Relaxed structures: Ga6Al2P3As5

One point defect at a time was put into Ga6Al2P3As5: As-on-Al antisite (site 1 of 2); As-on-Al antisite (site 2 of 2); Al-on-P antisite (site 1 of 3). The perfect cell has 32 atoms. Its lattice was held, and the atoms relaxed.

Ga6Al2P3As5 (Pm), relaxed in r2SCAN:
{"group": "Pm", "cell": {"a": 7.908, "b": 3.953, "c": 11.173, "beta": 90.01}, "sites": [["Al", "1a", 0.4945, 0, 0.5018], ["Al", "1a", 0.5056, 0, 0.0036], ["As", "1a", 0.2489, 0, 0.1267], ["As", "1a", 0.7515, 0, 0.6224], ["As", "1b", 0.0001, 0.5, 0.8754], ["As", "1b", 0.4996, 0.5, 0.8749], ["As", "1b", 0.5003, 0.5, 0.3749], ["Ga", "1a", 0.0043, 0, 0.4959], ["Ga", "1a", 0.9955, 0, 0.0028], ["Ga", "1b", 0.2439, 0.5, 0.2534], ["Ga", "1b", 0.2483, 0.5, 0.7445], ["Ga", "1b", 0.7512, 0.5, 0.749], ["Ga", "1b", 0.7564, 0.5, 0.249], ["P", "1a", 0.2474, 0, 0.6229], ["P", "1a", 0.7523, 0, 0.1274], ["P", "1b", 0.0001, 0.5, 0.3753]]}

Ga6Al2P3As5 (Pm), relaxed in PBEsol:
{"group": "Pm", "cell": {"a": 7.897, "b": 3.947, "c": 11.153, "beta": 90.01}, "sites": [["Al", "1a", 0.4941, 0, 0.502], ["Al", "1a", 0.506, 0, 0.0039], ["As", "1a", 0.2487, 0, 0.1268], ["As", "1a", 0.7519, 0, 0.6223], ["As", "1b", 0.0001, 0.5, 0.8755], ["As", "1b", 0.4993, 0.5, 0.8745], ["As", "1b", 0.5005, 0.5, 0.3746], ["Ga", "1a", 0.0044, 0, 0.4957], ["Ga", "1a", 0.9954, 0, 0.0029], ["Ga", "1b", 0.2437, 0.5, 0.2535], ["Ga", "1b", 0.248, 0.5, 0.7442], ["Ga", "1b", 0.7512, 0.5, 0.749], ["Ga", "1b", 0.7569, 0.5, 0.2491], ["P", "1a", 0.2468, 0, 0.623], ["P", "1a", 0.7528, 0, 0.1277], ["P", "1b", 0.0001, 0.5, 0.3754]]}

A neutral As-on-Al antisite (site 1 of 2) in Ga6Al2P3As5 (Pm), 32-atom cell, relaxed in r2SCAN:
32
Lattice="0 -7.9067 0 7.9078 0 -0.0008 -0.0012 3.9534 11.1729" pbc="T T T"
Al 4.015 -3.953 0.029
Al 3.999 0 0.041
Ga 7.844 0 0.076
As 1.979 -3.953 1.39
P 5.987 -3.953 1.375
As 1.972 0 1.418
P 5.933 0 1.448
Ga 1.952 -5.922 2.815
Ga 6.033 -5.907 2.751
Ga 1.952 -1.985 2.815
Ga 6.033 -2 2.751
As 4.011 -5.83 4.116
As 4.011 -2.076 4.116
P 0.03 -5.926 4.186
P 0.03 -1.981 4.186
Ga 0.052 -3.953 5.537
Ga 0.031 0 5.522
Al 3.923 -3.953 5.635
As 3.839 0 5.604
As 5.96 -3.953 6.949
P 1.96 -3.953 6.967
As 5.979 0 6.962
P 1.748 0 7.121
Ga 1.922 -1.999 8.354
Ga 5.93 -1.989 8.372
Ga 1.922 1.999 8.354
Ga 5.93 1.989 8.372
As 3.939 -1.98 9.77
As 7.882 -2.007 9.806
As 3.939 1.98 9.77
As 7.882 2.007 9.806
Ga 7.892 0 11.165

A neutral As-on-Al antisite (site 1 of 2) in Ga6Al2P3As5 (Pm), 32-atom cell, relaxed in PBEsol:
32
Lattice="0 -7.8943 0 7.8967 0 -0.001 -0.0014 3.9472 11.153" pbc="T T T"
Al 4.013 -3.947 0.032
Al 3.997 0 0.042
Ga 7.832 0 0.075
As 1.977 -3.947 1.391
P 5.979 -3.947 1.38
As 1.967 0 1.415
P 5.926 0 1.449
Ga 6.022 -5.899 2.75
Ga 6.022 -1.995 2.75
Ga 1.945 -5.914 2.811
Ga 1.945 -1.98 2.811
As 3.998 -5.826 4.115
As 3.998 -2.068 4.115
P 0.027 -5.915 4.178
P 0.027 -1.979 4.178
Ga 0.051 -3.947 5.522
Ga 0.033 0 5.501
Al 3.911 -3.947 5.634
As 3.827 0 5.604
As 5.956 -3.947 6.937
As 5.977 0 6.947
P 1.948 -3.947 6.955
P 1.76 0 7.089
Ga 1.922 -1.997 8.334
Ga 1.922 1.997 8.334
Ga 5.925 -1.983 8.355
Ga 5.925 1.983 8.355
As 3.934 -1.976 9.748
As 3.934 1.976 9.748
As 7.874 -2 9.787
As 7.874 2 9.787
Ga 7.88 0 11.149

A neutral As-on-Al antisite (site 2 of 2) in Ga6Al2P3As5 (Pm), 32-atom cell, relaxed in r2SCAN:
32
Lattice="0 -7.9067 0 7.9078 0 -0.0008 -0.0012 3.9534 11.1729" pbc="T T T"
Ga 7.855 -3.953 0.028
As 4.061 0 0.032
Ga 7.874 0 0.021
Al 3.988 -3.953 0.064
As 1.954 -3.953 1.409
P 5.945 -3.953 1.431
As 1.935 0 1.432
P 6.136 0 1.584
Ga 1.941 -5.914 2.839
Ga 6.023 -5.906 2.822
Ga 1.941 -1.993 2.839
Ga 6.023 -2.001 2.822
P 0.027 -5.901 4.22
As 3.969 -5.925 4.188
P 0.027 -2.006 4.22
As 3.969 -1.981 4.188
Ga 0.017 0 5.501
Ga 0.062 -3.953 5.581
Al 3.91 -3.953 5.611
Al 3.896 0 5.597
P 1.918 0 6.909
As 5.937 0 6.927
P 1.969 -3.953 6.983
As 5.942 -3.953 6.956
Ga 1.906 -1.952 8.283
Ga 1.906 1.952 8.283
Ga 5.919 -1.968 8.351
Ga 5.919 1.968 8.351
As 3.893 -1.873 9.692
As 3.893 1.873 9.692
As 7.877 -1.974 9.777
As 7.877 1.974 9.777

A neutral As-on-Al antisite (site 2 of 2) in Ga6Al2P3As5 (Pm), 32-atom cell, relaxed in PBEsol:
32
Lattice="0 -7.8943 0 7.8967 0 -0.001 -0.0014 3.9472 11.153" pbc="T T T"
Ga 7.845 -3.947 0.028
As 4.059 0 0.04
Ga 7.862 0 0.017
Al 3.988 -3.947 0.071
As 1.949 -3.947 1.409
P 5.943 -3.947 1.432
As 1.928 0 1.432
P 6.113 0 1.568
Ga 1.934 -5.906 2.835
Ga 6.015 -5.897 2.814
Ga 1.934 -1.988 2.835
Ga 6.015 -1.998 2.814
P 0.024 -5.893 4.212
As 3.964 -5.917 4.176
P 0.024 -2.001 4.212
As 3.964 -1.978 4.176
Ga 0.017 0 5.488
Ga 0.063 -3.947 5.569
Al 3.902 -3.947 5.602
Al 3.887 0 5.589
As 5.937 -3.947 6.942
P 1.912 0 6.899
As 5.931 0 6.914
P 1.963 -3.947 6.972
Ga 5.912 -1.965 8.335
Ga 1.905 -1.949 8.268
Ga 1.905 1.949 8.268
Ga 5.912 1.965 8.335
As 3.892 -1.875 9.679
As 3.892 1.875 9.679
As 7.869 -1.97 9.758
As 7.869 1.97 9.758

A neutral Al-on-P antisite (site 1 of 3) in Ga6Al2P3As5 (Pm), 32-atom cell, spin-polarized, relaxed in r2SCAN:
32
Lattice="0 -7.9067 0 7.9078 0 -0.0008 -0.0012 3.9534 11.1729" pbc="T T T"
Al 3.984 -3.905 0.013
Ga 7.848 -3.942 0.023
Al 3.984 -0.049 0.013
Ga 7.848 -0.011 0.023
As 1.959 -3.923 1.393
P 5.909 -3.92 1.386
As 1.959 -0.03 1.393
P 5.909 -0.034 1.386
Ga 2.014 -5.93 2.75
Ga 5.937 -5.93 2.674
Ga 1.924 -1.977 2.845
Ga 5.973 -1.977 2.781
As 3.964 -5.93 4.192
Al 7.861 -5.93 4.221
As 3.955 -1.977 4.184
P 7.905 -1.977 4.195
Ga 0.078 -3.872 5.617
Al 3.918 -3.941 5.609
Ga 0.078 -0.081 5.617
Al 3.918 -0.012 5.609
P 1.991 -3.914 7.001
As 5.947 -3.924 6.966
P 1.991 -0.039 7.001
As 5.947 -0.029 6.966
Ga 1.951 1.977 8.29
Ga 5.943 1.977 8.34
Ga 2.006 -1.977 8.386
Ga 5.918 -1.977 8.422
As 3.937 1.977 9.71
As 0.003 -1.977 9.793
As 3.957 -1.977 9.85
As 7.903 1.977 9.757

A neutral Al-on-P antisite (site 1 of 3) in Ga6Al2P3As5 (Pm), 32-atom cell, spin-polarized, relaxed in PBEsol:
32
Lattice="0 -7.8943 0 7.8967 0 -0.001 -0.0014 3.9472 11.153" pbc="T T T"
Al 3.981 -3.892 0.017
Ga 7.837 -3.935 0.023
Al 3.981 -0.055 0.017
Ga 7.837 -0.012 0.023
As 1.953 -3.92 1.394
P 5.906 -3.91 1.387
As 1.953 -0.027 1.394
P 5.906 -0.037 1.387
Ga 5.934 -5.921 2.661
Ga 1.994 -5.921 2.758
Ga 1.918 -1.974 2.839
Ga 5.971 -1.974 2.779
As 3.965 -5.921 4.175
Al 7.844 -5.921 4.222
As 3.951 -1.974 4.172
P 7.895 -1.974 4.19
Ga 0.082 -3.864 5.606
Al 3.91 -3.937 5.597
Ga 0.082 -0.083 5.606
Al 3.91 -0.01 5.597
P 1.986 -3.906 6.989
As 5.94 -3.917 6.952
P 1.986 -0.042 6.989
As 5.94 -0.03 6.952
Ga 1.943 1.974 8.266
Ga 5.936 1.974 8.321
Ga 2.006 -1.974 8.374
Ga 5.905 -1.974 8.408
As 3.926 1.974 9.682
As 7.893 1.974 9.738
As 0.002 -1.974 9.774
As 3.949 -1.974 9.84
